Crystal record: VCoSi (R-3m)

The starting structure is that of CoSi2 (Fm-3m), with 1/2 of the Si replaced by V in one ordered arrangement.

How was it computed?
Our DFT code relaxed the cell in r2SCAN, with our DFT code's soft PAW datasets, plane waves to 500 eV, Gaussian smearing of 0.02 eV. That geometry also served for the hybrid HSE06 (our DFT code). A copy was also relaxed with PBEsol (our DFT code) and the machine-learned potential SevenNet-0.

Computing times, on virtual CPUs of a shared AMD EPYC server
Method | k-points | One run
r2SCAN (our DFT code) | 8×8×8 | 45 s on 1 CPU
r2SCAN (VASP) | 8×8×8 | not given
PBEsol (our DFT code) | 8×8×8 | 37 s on 1 CPU
r2SCAN+rVV10 (our DFT code) | 8×8×8 | 31 s on 1 CPU
HISS (our DFT code) | 4×4×4 | 48 s on 1 CPU
HSE06 (our DFT code) | 4×4×4 | 56 s on 1 CPU
SevenNet-0 | n/a | under 1 s on 1 CPU
PBEsol+DMFT (w2dynamics) | 10×10×10 | not given
One run is the wall time to compute the 6-atom cell from scratch, at fixed geometry with those k-points, plus any analysis of its bands, orbitals and charges, which differs between methods. Semilocal runs correct the energies, forces and stresses of HISS (our DFT code) and HSE06 (our DFT code) for a coarse k-mesh, and a single run's time leaves them out. DMFT's k-points and times are for primitive cells, which can have fewer atoms, and one run covers its bands and all the iterations of its loop.

The properties listed below are for a state with no moment on Co. The HSE06 k-mesh is coarse, which can put its gap about 0.1 eV off.

Where are the atoms?
data_VCoSi
_symmetry_space_group_name_H-M 'R-3m'
_symmetry_Int_Tables_number 166
_cell_length_a 3.747
_cell_length_b 3.747
_cell_length_c 19.684
_cell_angle_alpha 90
_cell_angle_beta 90
_cell_angle_gamma 120
loop_
_atom_site_label
_atom_site_fract_x
_atom_site_fract_y
_atom_site_fract_z
Si1 0 0 0.3755
V1 0 0 0.1198
Co1 0 0 0
Co2 0 0 0.5

What is known of its stability?
At 0 K, PBEsol finds no imaginary vibration at the zone centre.

What does the calculation predict?
Band gap (eV): r2SCAN gives 0.21, HSE06 gives 0.56, PBEsol gives 0.16
Formation energy (eV/atom): r2SCAN gives −0.159, PBEsol gives −0.249, SevenNet-0 gives −0.255
Volume per atom (Å³): r2SCAN gives 13.30, PBEsol gives 13.17, SevenNet-0 gives 13.71
Bulk modulus (GPa): PBEsol gives 195, SevenNet-0 gives 195
Harmonic-mean electron mass (m_e): HSE06 gives 3.082
Harmonic-mean hole mass (m_e): HSE06 gives 0.93
Shear modulus (GPa): PBEsol gives 88, SevenNet-0 gives 41

Dynamical mean-field theory (PBEsol+DMFT in w2dynamics; U = 7.3 eV and J = 0.88 eV on Co d; U = 4.9 eV and J = 0.64 eV on V d) describes the paramagnet at 600 K. Such results depend on U and J. The paramagnet is a semimetal, or has a gap too narrow to survive at this temperature. It has no large unscreened d moment.

What has been measured?
A sample of this composition has been made, with a cell that fits Pnma (Landrum et al., 1998).